Relaxed structures: Ga2SbCl

In Ga2SbCl, every Cl atom was replaced by F, Br or I. Each began in the structure of Ga2SbCl, and the atoms and the lattice relaxed within its symmetry.

Ga2SbCl (P-6m2), unstable to distortion according to a learned potential, relaxed in rev-vdW-DF2 (VASP):
{"group": "P-6m2", "cell": {"a": 3.66, "c": 19.752}, "sites": [["Cl", "2i", "2/3", "1/3", 0.1794], ["Ga", "2g", 0, 0, 0.0989], ["Ga", "2i", "2/3", "1/3", 0.438], ["Sb", "2h", "1/3", "2/3", 0.3493]]}

Ga2SbBr (P-6m2), held on the lattice of Ga2SbCl, relaxed in rev-vdW-DF2 (VASP):
{"group": "P-6m2", "cell": {"a": 3.66, "c": 19.745}, "sites": [["Br", "2i", "2/3", "1/3", 0.1831], ["Ga", "2g", 0, 0, 0.0941], ["Ga", "2i", "2/3", "1/3", 0.4382], ["Sb", "2h", "1/3", "2/3", 0.3498]]}
